Relaxed structures: TiNiSi

The amount of Ga in TiNiSi was varied, by putting it in place of one Si atom in cells of 24 and 12 atoms. In each cell the atoms and the lattice relaxed.

Ga substituting for Si in TiNiSi (Pnma), 12.5% Ga, relaxed in PBEsol (VASP):
24
Lattice="-6.1057 3.6361 0.0087 6.1057 3.6361 -0.0087 0.01 -3.6361 -6.9799" pbc="T T T"
Ni -3.907 -0.909 -6.553
Ni 2.226 -0.909 -6.617
Si -1.605 -0.909 -6.135
Si -1.63 2.727 -6.127
Ti 0.138 -2.743 -5.716
Ti 0.138 0.925 -5.716
Ti -2.892 0.879 -4.762
Ti 3.213 0.939 -4.771
Ga 1.458 -0.909 -4.351
Si 1.425 2.727 -4.34
Ni -0.903 -0.909 -3.903
Ni -0.871 2.727 -3.913
Ni 0.857 0.944 -3.045
Ni 0.857 4.51 -3.045
Si -1.421 0.911 -2.637
Si -1.421 4.543 -2.637
Ti -3.177 2.727 -2.189
Ti 2.914 2.727 -2.229
Ti -0.134 2.727 -1.261
Ti -0.138 6.363 -1.265
Si 1.627 0.907 -0.847
Si 1.627 4.547 -0.847
Ni -2.183 4.541 -0.422
Ni 3.923 4.549 -0.431

Ga substituting for Si in TiNiSi (Pnma), 25% Ga, relaxed in PBEsol (VASP):
12
Lattice="0 -3.6388 0 -6.1211 0 0.0207 0.0235 0 -7.0155" pbc="T T T"
Ni -3.876 -0.91 -6.627
Si -1.608 -0.91 -6.167
Ti -5.979 -2.729 -5.729
Ti -2.869 -2.729 -4.796
Ga -4.66 -0.91 -4.353
Ni -0.914 -0.91 -3.931
Ni -5.268 -2.729 -3.008
Si -1.421 -2.729 -2.646
Ti -3.187 -0.91 -2.193
Ti -0.134 -0.91 -1.267
Si -4.489 -2.729 -0.823
Ni -2.181 -2.729 -0.428

Ga substituting for Si in TiNiSi (Pnma), 25% Ga, relaxed in r2SCAN (VASP):
12
Lattice="0 -3.6584 0 -6.1591 0 0.0209 0.0238 0 -7.0313" pbc="T T T"
Ni -3.895 -0.915 -6.64
Si -1.623 -0.915 -6.189
Ti -6.024 -2.744 -5.737
Ti -2.893 -2.744 -4.812
Ga -4.694 -0.915 -4.355
Ni -0.919 -0.915 -3.945
Ni -5.304 -2.744 -3.008
Si -1.423 -2.744 -2.66
Ti -3.199 -0.915 -2.192
Ti -0.126 -0.915 -1.273
Si -4.513 -2.744 -0.817
Ni -2.198 -2.744 -0.435
